HgSbTe2 (Amm2)

This crystal was derived from AuSbTe2 (Amm2) by replacing Au by Hg.

We optimised the atoms and lattice with plane-wave r2SCAN in VASP, keeping the symmetry. We then ran the hybrid HSE06 (VASP) and RPA@r2SCAN (VASP) on the result. For comparison we relaxed it with PBEsol (VASP).

Computing times, on virtual CPUs of a shared Intel Xeon server
Method | k-points | One run
r2SCAN (VASP) | 10×8×8 | not given
r2SCAN (GPAW) | 10×8×8 | 3 min on 8 CPUs
PBEsol (VASP) | 10×8×8 | not given
r2SCAN+rVV10 (VASP) | 10×8×8 | not given
mBEEF (VASP) | 10×8×8 | not given
HSE06 (VASP) | 8×6×6 | not given
RPA@r2SCAN (VASP) | n/a | not given
One run is the wall time to compute the 4-atom cell from scratch, at fixed geometry with those k-points, plus any analysis of its bands, orbitals and charges, which differs between methods. HSE06 (VASP) takes its exact exchange from every second k-point along each axis. The RPA's time for a cell covers about twenty starts of its program, on the primitive cell and several k-meshes, which count as one run.

The RPA's numerical error is about 5 meV per atom in a crystal with a clear gap and 15 in one without, or at times three times that, so it doesn't resolve smaller differences. The Fermi velocity is from interpolated bands, which at times puts it 10 to 20% too low. HSE06 tends to make a metal's bands too wide and its moments too large, so a GGA is often nearer to measurement. The density of states is a broadened average over interpolated bands, and can be 20% or more from the value at the Fermi level itself.

The crystal is orthorhombic (Amm2). Its primitive cell in fractional coordinates:
a, b, c = 4.313, 5.449, 5.449 Å; α, β, γ = 69.78°, 90°, 90°
Sb 0.5 0.7506 0.7506
Te 0 0.5198 0.5198
Te 0.5 0.241 0.241
Hg 0 0.0015 0.0015

At 0 K, the machine-learned potential PET-MAD-S 1.6 finds it unstable, with imaginary vibration at the zone centre (down to 35i cm⁻¹).

Property | r2SCAN | HSE06 | PBEsol | RPA@r2SCAN
Formation energy (eV/atom) | −0.017 | n/a | −0.043 | 0.019
Volume per atom (Å³) | 30.04 | n/a | 28.80 | n/a
Density of states at E_F (states/eV per atom) | 0.40 | 0.31 | 0.42 | n/a
Mean Fermi velocity (10⁵ m/s) | 8.1 | 9.0 | 8.1 | n/a

It has no band gap in r2SCAN. It has none in HSE06 either.